Relaxed structures: CuGaO2

Biaxial strain was applied to CuGaO2 in the (0001) plane. Positive strain is tensile. Indices refer to the conventional cell of the ordered crystal (R3m). On the cubic axes of the simpler crystal in which Cu and Ga aren't told apart, (0001) is of the type {111}. The atoms and the rest of the lattice relaxed, so that the only stress is the imposed one.

CuGaO2 (R3m), unstable to distortion according to a learned potential, relaxed in PBEsol (VASP):
{"group": "R3m", "cell": {"a": 3.247, "c": 15.603}, "sites": [["Cu", "3a", 0, 0, 0.4903], ["Ga", "3a", 0, 0, 0.0037], ["O", "3a", 0, 0, 0.1219], ["O", "3a", 0, 0, 0.634]]}

CuGaO2 (R3m), -3% biaxial strain in the (0001) plane, relaxed in PBEsol (VASP):
{"group": "R3m", "cell": {"a": 3.15, "c": 16.231}, "sites": [["Cu", "3a", 0, 0, 0.4972], ["Ga", "3a", 0, 0, 0.0049], ["O", "3a", 0, 0, 0.117], ["O", "3a", 0, 0, 0.631]]}

CuGaO2 (R3m), -1.5% biaxial strain in the (0001) plane, relaxed in PBEsol (VASP):
{"group": "R3m", "cell": {"a": 3.198, "c": 15.906}, "sites": [["Cu", "3a", 0, 0, 0.5066], ["Ga", "3a", 0, 0, 0.9957], ["O", "3a", 0, 0, 0.3673], ["O", "3a", 0, 0, 0.8805]]}

CuGaO2 (R3m), +1.5% biaxial strain in the (0001) plane, relaxed in PBEsol (VASP):
{"group": "R3m", "cell": {"a": 3.296, "c": 15.344}, "sites": [["Cu", "3a", 0, 0, 0.4882], ["Ga", "3a", 0, 0, 0.0031], ["O", "3a", 0, 0, 0.1238], ["O", "3a", 0, 0, 0.6349]]}

CuGaO2 (R3m), +3% biaxial strain in the (0001) plane, relaxed in PBEsol (VASP):
{"group": "R3m", "cell": {"a": 3.344, "c": 15.104}, "sites": [["Cu", "3a", 0, 0, 0.4869], ["Ga", "3a", 0, 0, 0.0024], ["O", "3a", 0, 0, 0.1252], ["O", "3a", 0, 0, 0.6355]]}

CuGaO2 (R3m), +3% biaxial strain in the (0001) plane, other dimensions held, relaxed in PBEsol (VASP):
{"group": "R3m", "cell": {"a": 3.344, "c": 15.604}, "sites": [["Cu", "3a", 0, 0, 0.4861], ["Ga", "3a", 0, 0, 0.004], ["O", "3a", 0, 0, 0.1234], ["O", "3a", 0, 0, 0.6366]]}
